Crystal record: Ba4AsSe3 (Pm-3m)

The starting structure is a calculated one from the Alexandria database (agm006013886).

Method
We optimised the atoms and lattice with plane-wave r2SCAN in VASP, keeping the symmetry. For comparison we relaxed it with PBEsol (VASP), the machine-learned potential PET-MAD-S 1.6 and rMS-RPBEl (VASP).

Computing times, on virtual CPUs of a shared Intel Xeon server
Method | k-points | One run
r2SCAN (VASP) | 5×5×5 | not given
r2SCAN (GPAW) | 5×5×5 | 3.6 min on 2 CPUs
PBEsol (VASP) | 5×5×5 | not given
MS2 (GPAW) | 5×5×5 | 6.5 min on 4 CPUs
rMS-RPBEl (VASP) | 5×5×5 | not given
PET-MAD-S 1.6 | n/a | under 1 s on 1 CPU
One run is the wall time to compute the 8-atom cell from scratch, at fixed geometry with those k-points, plus any analysis of its bands, orbitals and charges, which differs between methods.

rMS-RPBEl is a regularised meta-GGA “made simple”, meant for molecules on metals. The density of states is a broadened average over interpolated bands, and can be 20% or more from the value at the Fermi level itself.

Structure
The crystal is cubic (Pm-3m). Its primitive cell in POSCAR format:
Ba4AsSe3
1.0
6.653 0 0
0 6.653 0
0 0 6.653
As Se Ba
1 3 4
Direct
0.5 0.5 0.5
0.5 0 0
0 0.5 0
0 0 0.5
0 0 0
0 0.5 0.5
0.5 0 0.5
0.5 0.5 0

Stability
At 0 K, local-orbital PBEsol in the program SIESTA finds no imaginary vibration at the zone centre.

Properties
Property | r2SCAN | PBEsol | PET-MAD-S 1.6 | rMS-RPBEl
Formation energy (eV/atom) | −2.015 | −1.728 | −2.051 | −1.764
Volume per atom (Å³) | 36.81 | 35.18 | 36.73 | 37.86
Bulk modulus (GPa) | 37 | 39 | 39 | n/a
Density of states at E_F (states/eV per atom) | 0.57 | 0.53 | n/a | 0.60
Shear modulus (GPa) | 19 | 19 | 23 | n/a
Debye temperature from elasticity (K) | 199 | 197 | 218 | n/a
Highest phonon at Γ (cm⁻¹) | n/a | n/a | 127 | n/a

It has no band gap in r2SCAN, and the states at the Fermi level are mainly As p. The hybrid HSE06 in the program VASP has no result, as it failed a test of convergence.